Relaxed structures: Hf2MoN3

Biaxial strain was applied to Hf2MoN3 in the (0001) plane. Positive strain is tensile. Indices refer to the conventional cell of the ordered crystal (P-3m1). On the cubic axes of the simpler crystal in which Hf and Mo aren't told apart, (0001) is of the type {111}. The atoms and the rest of the lattice relaxed, so that the only stress is the imposed one.

Hf2MoN3 (P-3m1), -1.2% biaxial strain in the (0001) plane, relaxed in r2SCAN (VASP):
{"group": "P-3m1", "cell": {"a": 3.16, "c": 7.622}, "sites": [["Hf", "2d", "1/3", "2/3", 0.3243], ["Mo", "1a", 0, 0, 0], ["N", "1b", 0, 0, 0.5], ["N", "2d", "1/3", "2/3", 0.833]]}

Hf2MoN3 (P-3m1), -1.2% biaxial strain in the (0001) plane, relaxed in PBE (VASP):
{"group": "P-3m1", "cell": {"a": 3.159, "c": 7.696}, "sites": [["Hf", "2d", "1/3", "2/3", 0.3258], ["Mo", "1a", 0, 0, 0], ["N", "1b", 0, 0, 0.5], ["N", "2d", "1/3", "2/3", 0.8354]]}

Hf2MoN3 (P-3m1), +1.2% biaxial strain in the (0001) plane, relaxed in r2SCAN (VASP):
{"group": "P-3m1", "cell": {"a": 3.236, "c": 7.399}, "sites": [["Hf", "2d", "1/3", "2/3", 0.3173], ["Mo", "1a", 0, 0, 0], ["N", "1b", 0, 0, 0.5], ["N", "2d", "1/3", "2/3", 0.832]]}

Hf2MoN3 (P-3m1), +1.2% biaxial strain in the (0001) plane, relaxed in PBE (VASP):
{"group": "P-3m1", "cell": {"a": 3.236, "c": 7.477}, "sites": [["Hf", "2d", "1/3", "2/3", 0.3208], ["Mo", "1a", 0, 0, 0], ["N", "1b", 0, 0, 0.5], ["N", "2d", "1/3", "2/3", 0.8355]]}

Hf2MoN3 (P-3m1), +2.4% biaxial strain in the (0001) plane, relaxed in r2SCAN (VASP):
{"group": "P-3m1", "cell": {"a": 3.275, "c": 7.315}, "sites": [["Hf", "2d", "1/3", "2/3", 0.3148], ["Mo", "1a", 0, 0, 0], ["N", "1b", 0, 0, 0.5], ["N", "2d", "1/3", "2/3", 0.8313]]}

Hf2MoN3 (P-3m1), +2.4% biaxial strain in the (0001) plane, relaxed in PBE (VASP):
{"group": "P-3m1", "cell": {"a": 3.274, "c": 7.376}, "sites": [["Hf", "2d", "1/3", "2/3", 0.3177], ["Mo", "1a", 0, 0, 0], ["N", "1b", 0, 0, 0.5], ["N", "2d", "1/3", "2/3", 0.8349]]}

Hf2MoN3 (P-3m1), +2.4% biaxial strain in the (0001) plane, other dimensions held, relaxed in r2SCAN (VASP):
{"group": "P-3m1", "cell": {"a": 3.275, "c": 7.507}, "sites": [["Hf", "2d", "1/3", "2/3", 0.3156], ["Mo", "1a", 0, 0, 0], ["N", "1b", 0, 0, 0.5], ["N", "2d", "1/3", "2/3", 0.8301]]}

Hf2MoN3 (P-3m1), +2.4% biaxial strain in the (0001) plane, other dimensions held, relaxed in PBE (VASP):
{"group": "P-3m1", "cell": {"a": 3.274, "c": 7.578}, "sites": [["Hf", "2d", "1/3", "2/3", 0.3194], ["Mo", "1a", 0, 0, 0], ["N", "1b", 0, 0, 0.5], ["N", "2d", "1/3", "2/3", 0.8342]]}
